Crystal record: Sc5Sb4S (Immm)

Sc5Sb4S was modelled from Sc5As4S (Immm) by replacing As by Sb.

Method
VASP relaxed the cell in r2SCAN, with PBE PAW potentials (S, Sc_sv, Sb), a 450 eV cutoff, Gaussian smearing of 0.1 eV. A copy was also relaxed with PBEsol (VASP) and the machine-learned potential MACE-MPA-0.

Computing times, on virtual CPUs of a shared Intel Xeon server
Method | k-points | One run
r2SCAN (VASP) | 8×8×8 | not given
r2SCAN (GPAW) | 8×8×8 | 2.4 h on 8 CPUs
PBEsol (VASP) | 8×8×8 | not given
rMS-RPBEl (VASP) | 8×8×8 | not given
MACE-MPA-0 | n/a | under 1 s on 1 CPU
One run is the wall time to compute the 10-atom cell from scratch, at fixed geometry with those k-points, plus any analysis of its bands, orbitals and charges, which differs between methods.

The formation energy's elemental references include the S8 molecule. The density of states is a broadened average over interpolated bands, and can be 20% or more from the value at the Fermi level itself.

Structure
{"space_group": "Immm (No. 71)", "abc_angstrom": [4.046, 5.798, 20.465], "angles": [90, 90, 90], "sites": [["S", "2d", 0, 0.5, 0], ["Sc", "2a", 0, 0, 0], ["Sc", "4i", 0, 0, 0.2024], ["Sc", "4i", 0, 0, 0.41], ["Sb", "4j", 0.5, 0, 0.0997], ["Sb", "4j", 0, 0.5, 0.1946]]}

Stability
At 0 K, MACE-MPA-0 finds it unstable, with imaginary vibration at the zone centre (down to 51i cm⁻¹).

Properties
Property | r2SCAN | PBEsol | MACE-MPA-0
Formation energy (eV/atom) | −1.284 | −1.141 | −1.085
Volume per atom (Å³) | 24.00 | 23.02 | 24.11
Bulk modulus (GPa) | n/a | n/a | 66
Density of states within 0.4 eV of E_F (states/eV per atom) | 0.28 | 0.30 | n/a

It has no band gap in r2SCAN, and the states at the Fermi level are mainly Sc d.